Computed properties of Li4HfPtO6 (C2)

This crystal was modelled from Li2PtO3 (C2/m) by replacing 50% of the Pt by Hf in an ordered pattern.

Our DFT code relaxed the cell in r2SCAN, with our DFT code's soft PAW datasets, plane waves to 500 eV, Gaussian smearing of 0.02 eV. That geometry also served for G0W0@r2SCAN (VASP). A copy was also relaxed with PBEsol (our DFT code).

Computing times, on virtual CPUs of a shared AMD EPYC server
Method | k-points | One run
r2SCAN (our DFT code) | 6×6×5 | 68 s on 1 CPU
PBEsol (our DFT code) | 6×6×5 | 37 s on 1 CPU
r2SCAN+D3(BJ)-ATM (our DFT code) | 6×6×5 | 54 s on 1 CPU
DD-RSH-CAM (VASP) | 3×3×3 | not given
HSE06 (VASP) | 3×3×3 | not given
G0W0@r2SCAN (VASP) | 4×4×3 | not given
QSGW (VASP) | 2×2×2 | not given
G0W0+BSE (VASP) | 6×6×6 | not given
One run is the wall time to compute the 12-atom cell from scratch, at fixed geometry with those k-points, plus any analysis of its bands, orbitals and charges, which differs between methods. One run of DD-RSH-CAM (VASP) leaves out the run for its permittivity. Semilocal runs correct the energies, forces and stresses of HSE06 (VASP) for a coarse k-mesh, and a single run's time leaves them out. The time of a method with +BSE in its name includes its semilocal bands and screening, but not the run whose gap it borrows.

The G0W0@r2SCAN k-mesh misses a band edge, which was reached by a step of 0.14 eV along the r2SCAN bands. Spin-orbit coupling is left out of the properties listed below, though the crystal holds Pt.

Method | Band gap (eV) | Formation energy (eV/atom) | Volume per atom (Å³) | Mean static permittivity
r2SCAN | 2.74 | −2.231 | 9.56 | 18.9
G0W0@r2SCAN | 4.54 | n/a | n/a | n/a
PBEsol | 2.30 | −2.099 | 9.49 | 20.0

In r2SCAN the gap is indirect; the valence edge is mainly O p and Pt d; the conduction edge is mainly Pt d and O p. QSGW tends to overestimate gaps. The self-consistent QSGW in the program VASP gives a band gap of 5.32 eV. TM in the program VASP has no result, as its relaxation didn't settle in 14 steps. Excitons were added by the Bethe-Salpeter equation (G0W0+BSE, in VASP), on r2SCAN bands moved rigidly to the gap of G0W0@r2SCAN. In tests, such excitons' binding energies lay 10 to 90% above those of published calculations. The ions are held still. In a polar crystal their screening weakens the real binding, at times severalfold if it is well under 1 eV. In G0W0+BSE, the lowest direct exciton's binding energy is 2.06 eV. The binding energy counts from the smallest direct gap, and that exciton is dark or weak.

At 0 K, r2SCAN finds no imaginary vibration at the zone centre. Its r2SCAN energy of mixing from Li2PtO3 and Li2HfO3 in the C2/m structure is +4 meV/atom.

The crystal is monoclinic (C2). Its primitive cell in fractional coordinates:
a, b, c = 5.197, 5.197, 5.189 Å; α, β, γ = 99.14°, 99.14°, 120.27°
Li 0.0229 0.9771 0
Li 0.4989 0.5011 0.5
Li 0.6487 0.3513 0
Li 0.3346 0.6654 0
O 0.2356 0.2307 0.7407
O 0.7693 0.7644 0.2593
O 0.0835 0.4337 0.2633
O 0.9231 0.5823 0.7375
O 0.5663 0.9165 0.7367
O 0.4177 0.0769 0.2625
Hf 0.8335 0.1665 0.5
Pt 0.1659 0.8341 0.5